Relaxed structures: Mn2V2O7

In Mn2V2O7, one V atom in 6 was replaced by Zr, Nb or Ru. All runs used one cell of 33 atoms, in which the atoms and the lattice relaxed.

Zr substituting for V in Mn2V2O7 (C2/m), 1 in 6, spin-polarized, relaxed in PBEsol:
33
Lattice="5.2918 0 4.9686 4.178 -4.2997 -4.9932 4.178 4.2997 -4.9932" pbc="T T T"
O 8.368 0 -8.582
V 9.297 0 -7.067
O 7.057 0 -6.313
O 6.182 -2.852 -5.937
O 6.182 2.852 -5.937
Mn 4.205 -2.691 -4.962
Mn 7.397 -1.553 -5.047
Mn 7.397 1.553 -5.047
Mn 4.205 2.691 -4.962
O 8.691 -2.647 -4.114
O 8.691 2.647 -4.114
O 5.35 -1.431 -4
O 5.35 1.431 -4
O 7.47 0 -3.587
V 5.384 0 -3.036
V 11.59 0 -3.024
O 9.915 0 -2.451
O 3.728 0 -2.413
V 2.087 0 -1.898
V 8.253 0 -1.944
O 6.146 0 -1.361
O 5.095 -2.86 -1.15
O 5.095 2.86 -1.15
O 8.202 -1.474 -0.987
O 8.202 1.474 -0.987
Mn 6.333 -1.641 -0.059
Mn 6.333 1.641 -0.059
O 7.432 -2.867 1.004
O 7.432 2.867 1.004
O 6.579 0 1.451
Zr 4.433 0 1.934
O 2.491 0 2.235
O 5.145 0 3.793

Nb substituting for V in Mn2V2O7 (C2/m), 1 in 6, spin-polarized, relaxed in PBEsol:
33
Lattice="5.2955 0 4.9578 4.1653 -4.3283 -4.9654 4.1653 4.3283 -4.9654" pbc="T T T"
O 8.469 0 -8.547
O 10.901 0 -7.492
V 9.228 0 -6.931
O 7.091 0 -6.356
O 9.224 -1.445 -6.005
O 9.224 1.445 -6.005
O 6.131 -2.892 -5.939
O 6.131 2.892 -5.939
Mn 7.308 -1.58 -4.988
Mn 7.308 1.58 -4.988
Mn 4.172 -2.701 -4.926
Mn 4.172 2.701 -4.926
O 8.589 -2.771 -4.005
O 5.391 -1.44 -3.981
O 5.391 1.44 -3.981
O 8.589 2.771 -4.005
O 7.488 0 -3.571
V 5.374 0 -3.017
V 11.613 0 -3.035
O 3.696 0 -2.472
O 9.948 0 -2.497
V 8.284 0 -1.953
V 2.05 0 -1.927
O 6.127 0 -1.369
O 8.242 -1.455 -1
O 8.242 1.455 -1
Mn 6.327 -1.636 -0.046
Mn 6.327 1.636 -0.046
O 7.505 -2.884 0.975
O 7.505 2.884 0.975
O 6.507 0 1.426
Nb 4.363 0 1.96
O 5.117 0 3.703

Ru substituting for V in Mn2V2O7 (C2/m), 1 in 6, spin-polarized, relaxed in PBEsol:
33
Lattice="5.2387 0 4.9525 4.0876 -4.3307 -4.9236 4.0876 4.3307 -4.9236" pbc="T T T"
O 8.324 0 -8.477
O 10.749 0 -7.394
V 9.169 0 -6.873
O 6.954 0 -6.25
O 5.994 -2.882 -5.866
O 9.064 -1.467 -5.923
O 9.064 1.467 -5.923
O 5.994 2.882 -5.866
Mn 4.089 -2.71 -4.892
Mn 7.202 -1.583 -4.94
Mn 7.202 1.583 -4.94
Mn 4.089 2.71 -4.892
O 5.302 -1.444 -3.934
O 5.302 1.444 -3.934
O 7.383 0 -3.539
V 5.258 0 -2.976
V 11.476 0 -2.963
O 3.581 0 -2.461
O 9.798 0 -2.431
V 1.933 0 -1.893
V 8.149 0 -1.908
O 6.015 0 -1.331
O 8.107 -1.464 -0.959
O 8.107 1.464 -0.959
Mn 6.243 -1.64 -0.023
Mn 6.243 1.64 -0.023
O 7.41 -2.873 1.011
O 4.367 -1.548 0.969
O 4.367 1.548 0.969
O 7.41 2.873 1.011
O 6.398 0 1.395
Ru 4.389 0 1.91
O 5.047 0 3.665
